Relaxed structures: W7Mo

In W7Mo, every Mo atom was replaced by Nb, Ru or Ta. Each began in the structure of W7Mo, and the atoms and the lattice relaxed within its symmetry.

W7Mo (P-4m2), relaxed in rVV10 (VASP):
{"group": "P-4m2", "cell": {"a": 5.126, "c": 5.1}, "sites": [["Mo", "1d", 0, 0, 0.5], ["W", "1a", 0, 0, 0], ["W", "2g", 0, 0.5, 0.2507], ["W", "4k", 0.2501, 0.5, 0.7508]]}

W7Nb (P-4m2), relaxed in PBEsol (Quantum ESPRESSO):
{"group": "P-4m2", "cell": {"a": 5.061, "c": 5.042}, "sites": [["Nb", "1d", 0, 0, 0.5], ["W", "1a", 0, 0, 0], ["W", "2g", 0, 0.5, 0.2453], ["W", "4k", 0.2504, 0.5, 0.7477]]}

W7Nb (P-4m2), relaxed in rVV10 (VASP):
{"group": "P-4m2", "cell": {"a": 5.148, "c": 5.13}, "sites": [["Nb", "1d", 0, 0, 0.5], ["W", "1a", 0, 0, 0], ["W", "2g", 0, 0.5, 0.2457], ["W", "4k", 0.2503, 0.5, 0.7478]]}

W7Ru (P-4m2), relaxed in rVV10 (VASP):
{"group": "P-4m2", "cell": {"a": 5.087, "c": 5.108}, "sites": [["Ru", "1d", 0, 0, 0.5], ["W", "1a", 0, 0, 0], ["W", "2g", 0, 0.5, 0.2544], ["W", "4k", 0.2509, 0.5, 0.7552]]}

W7Ru (P-4m2), relaxed in PBE (CP2K):
{"group": "P-4m2", "cell": {"a": 5.033, "c": 5.061}, "sites": [["Ru", "1d", 0, 0, 0.5], ["W", "1a", 0, 0, 0], ["W", "2g", 0, 0.5, 0.2542], ["W", "4k", 0.251, 0.5, 0.7554]]}

W7Ta (P-4m2), relaxed in rVV10 (VASP):
{"group": "P-4m2", "cell": {"a": 5.144, "c": 5.144}, "sites": [["Ta", "1d", 0, 0, 0.5], ["W", "1a", 0, 0, 0], ["W", "2g", 0, 0.5, 0.2454], ["W", "4k", 0.2501, 0.5, 0.747]]}
